Trigonal W3Mo3Cr2N8 from first principles

The starting structure is that of MoN (P6_3/mmc), with 1/4 of the Mo replaced by Cr and 3/8 of the Mo replaced by W in one ordered arrangement.

Method
PBEsol: plane-wave DFT (our DFT code), gave the structure
MACE-MPA-0: machine-learned potential, relaxed for itself
r2SCAN: meta-GGA DFT (our DFT code), relaxed for itself

Computing times, on virtual CPUs of a shared AMD EPYC server
Method | k-points | One run
PBEsol (our DFT code) | 12×12×2 | 57 s on 1 CPU
r2SCAN (our DFT code) | 12×12×2 | 69 s on 1 CPU
OFR2 (VASP) | 12×12×2 | not given
HSE06 (our DFT code) | 11×11×2 | 2.8 min on 8 CPUs
MACE-MPA-0 | n/a | under 1 s on 1 CPU
PBEsol+DMFT (w2dynamics) | 14×14×2 | not given
One run is the wall time to compute the 16-atom cell from scratch, at fixed geometry with those k-points, plus any analysis of its bands, orbitals and charges, which differs between methods. DMFT's k-points and times are for primitive cells, which can have fewer atoms, and one run covers its bands and all the iterations of its loop.

The properties listed below are for a state with no moment on Cr. The density of states is a broadened average over interpolated bands, and can be 20% or more from the value at the Fermi level itself.

Properties
Property | Method and value
Formation energy (eV/atom) | PBEsol gives −0.539, MACE-MPA-0 gives −0.363, r2SCAN gives −0.412
Bulk modulus (GPa) | PBEsol gives 383, MACE-MPA-0 gives 431, r2SCAN gives 373
Density of states within 0.4 eV of E_F (states/eV per atom) | PBEsol gives 0.51, r2SCAN gives 0.49
Shear modulus (GPa) | PBEsol gives 235, MACE-MPA-0 gives 199, r2SCAN gives 232

The hybrid HSE06 in our DFT code disagrees on the density of states within 0.4 eV of E_F, giving 0.33 states/eV per atom.

Stability
At 0 K, PBEsol finds no imaginary vibration at the zone centre.

Structure
Trigonal, P3m1 (No. 156), with a = 2.804 Å, c = 22.165 Å
N 1b (1/3, 2/3, 0.1842), 1c (2/3, 1/3, 0.3157), 1c (2/3, 1/3, 0.4404), 1b (1/3, 2/3, 0.0715), 1b (1/3, 2/3, 0.6794), 1c (2/3, 1/3, 0.8151), 1c (2/3, 1/3, 0.9387), 1b (1/3, 2/3, 0.5558)
Cr 1a (0, 0, 0.1281), 1a (0, 0, 0.4956)
Mo 1a (0, 0, 0.3773), 1a (0, 0, 0.2485), 1a (0, 0, 0.0080)
W 1a (0, 0, 0.6166), 1a (0, 0, 0.8778), 1a (0, 0, 0.7473)